Relaxed structures: Cs3CuF6

In Cs3CuF6 at 4 GPa, every Cu atom was replaced by Ag or Au. Each began in the structure of Cs3CuF6, and the atoms and the lattice relaxed at 4 GPa within its symmetry.

Cs3CuF6 (P-1), at 4 GPa, spin-polarized, relaxed in PBEsol:
{"group": "P-1", "cell": {"a": 6.222, "b": 6.262, "c": 6.429, "alpha": 62.15, "beta": 61.4, "gamma": 61.03}, "sites": [["Cs", "1a", 0, 0, 0], ["Cs", "2i", 0.247, 0.2536, 0.2536], ["Cu", "1h", 0.5, 0.5, 0.5], ["F", "2i", 0.2516, 0.7226, 0.3339], ["F", "2i", 0.2891, 0.6441, 0.7639], ["F", "2i", 0.3326, 0.2534, 0.6662]]}

Cs3CuF6 (P-1), at 4 GPa, spin-polarized, relaxed in HSE12:
{"group": "P-1", "cell": {"a": 6.31, "b": 6.34, "c": 6.475, "alpha": 61.77, "beta": 61.05, "gamma": 60.83}, "sites": [["Cs", "1a", 0, 0, 0], ["Cs", "2i", 0.2475, 0.2524, 0.2538], ["Cu", "1h", 0.5, 0.5, 0.5], ["F", "2i", 0.2587, 0.7187, 0.3352], ["F", "2i", 0.2921, 0.6421, 0.7587], ["F", "2i", 0.3354, 0.259, 0.664]]}

Cs3AgF6 (P-1), at 4 GPa, relaxed in PBEsol (doubtful: the cells may be in different spin or electronic states, so their differences needn't come from the stated change):
{"group": "P-1", "cell": {"a": 6.043, "b": 6.044, "c": 6.803, "alpha": 116.36, "beta": 116.36, "gamma": 90.01}, "sites": [["Ag", "1e", 0.5, 0.5, 0], ["Cs", "1a", 0, 0, 0], ["Cs", "2i", 0.25, 0.75, 0.5], ["F", "2i", 0.1925, 0.4228, 0], ["F", "2i", 0.2627, 0.2627, 0.5255], ["F", "2i", 0.4228, 0.8074, 0]]}

Cs3AgF6 (P-1), at 4 GPa, relaxed in r2SCAN (doubtful: the cells may be in different spin or electronic states, so their differences needn't come from the stated change):
{"group": "P-1", "cell": {"a": 6.081, "b": 6.082, "c": 6.851, "alpha": 116.35, "beta": 116.34, "gamma": 90.0}, "sites": [["Ag", "1e", 0.5, 0.5, 0], ["Cs", "1a", 0, 0, 0], ["Cs", "2i", 0.25, 0.75, 0.5001], ["F", "2i", 0.1934, 0.4269, 0.9999], ["F", "2i", 0.2652, 0.2651, 0.5303], ["F", "2i", 0.427, 0.8065, 0]]}

Cs3AgF6 (P-1), at 4 GPa, relaxed in HSE06 (doubtful: the cells may be in different spin or electronic states, so their differences needn't come from the stated change):
{"group": "P-1", "cell": {"a": 6.123, "b": 6.132, "c": 6.882, "alpha": 116.41, "beta": 116.38, "gamma": 90.07}, "sites": [["Ag", "1e", 0.5, 0.5, 0], ["Cs", "1a", 0, 0, 0], ["Cs", "2i", 0.2498, 0.7501, 0.5002], ["F", "2i", 0.1999, 0.4197, 0.0002], ["F", "2i", 0.2632, 0.2631, 0.5263], ["F", "2i", 0.4197, 0.7996, 0.9996]]}

Cs3AgF6 (P-1), at 4 GPa, relaxed in HSE12 (doubtful: the cells may be in different spin or electronic states, so their differences needn't come from the stated change):
{"group": "P-1", "cell": {"a": 6.115, "b": 6.119, "c": 6.862, "alpha": 116.47, "beta": 116.41, "gamma": 90.05}, "sites": [["Ag", "1e", 0.5, 0.5, 0], ["Cs", "1a", 0, 0, 0], ["Cs", "2i", 0.2501, 0.75, 0.5001], ["F", "2i", 0.2006, 0.4189, 0.9997], ["F", "2i", 0.2638, 0.2638, 0.5274], ["F", "2i", 0.4193, 0.7991, 0.0002]]}

Cs3AuF6 (P-1), at 4 GPa, relaxed in PBEsol:
{"group": "P-1", "cell": {"a": 6.034, "b": 6.034, "c": 6.907, "alpha": 64.14, "beta": 64.19, "gamma": 89.99}, "sites": [["Au", "1e", 0.5, 0.5, 0], ["Cs", "1a", 0, 0, 0], ["Cs", "2i", 0.2501, 0.7499, 0.5], ["F", "2i", 0.189, 0.5707, 0.0008], ["F", "2i", 0.2522, 0.2521, 0.4958], ["F", "2i", 0.4287, 0.1893, 0.0003]]}

Cs3AuF6 (P-1), at 4 GPa, relaxed in r2SCAN:
{"group": "P-1", "cell": {"a": 6.07, "b": 6.071, "c": 6.955, "alpha": 64.15, "beta": 64.23, "gamma": 90.0}, "sites": [["Au", "1e", 0.5, 0.5, 0], ["Cs", "1a", 0, 0, 0], ["Cs", "2i", 0.2502, 0.75, 0.5], ["F", "2i", 0.1897, 0.5663, 0.0009], ["F", "2i", 0.2538, 0.2537, 0.4924], ["F", "2i", 0.4334, 0.1902, 0]]}

Cs3AuF6 (P-1), at 4 GPa, relaxed in HSE06:
{"group": "P-1", "cell": {"a": 6.108, "b": 6.109, "c": 7.0, "alpha": 115.85, "beta": 115.8, "gamma": 90.04}, "sites": [["Au", "1e", 0.5, 0.5, 0], ["Cs", "1a", 0, 0, 0], ["Cs", "2i", 0.2501, 0.75, 0.5], ["F", "2i", 0.1945, 0.4274, 0.9987], ["F", "2i", 0.2532, 0.2525, 0.5042], ["F", "2i", 0.4282, 0.8049, 0.0003]]}

Cs3AuF6 (P-1), at 4 GPa, relaxed in HSE12:
{"group": "P-1", "cell": {"a": 6.098, "b": 6.098, "c": 6.98, "alpha": 64.14, "beta": 64.1, "gamma": 90.0}, "sites": [["Au", "1e", 0.5, 0.5, 0], ["Cs", "1a", 0, 0, 0], ["Cs", "2i", 0.25, 0.75, 0.5001], ["F", "2i", 0.1954, 0.5725, 0.0004], ["F", "2i", 0.2532, 0.2533, 0.4943], ["F", "2i", 0.4271, 0.1953, 0.0007]]}
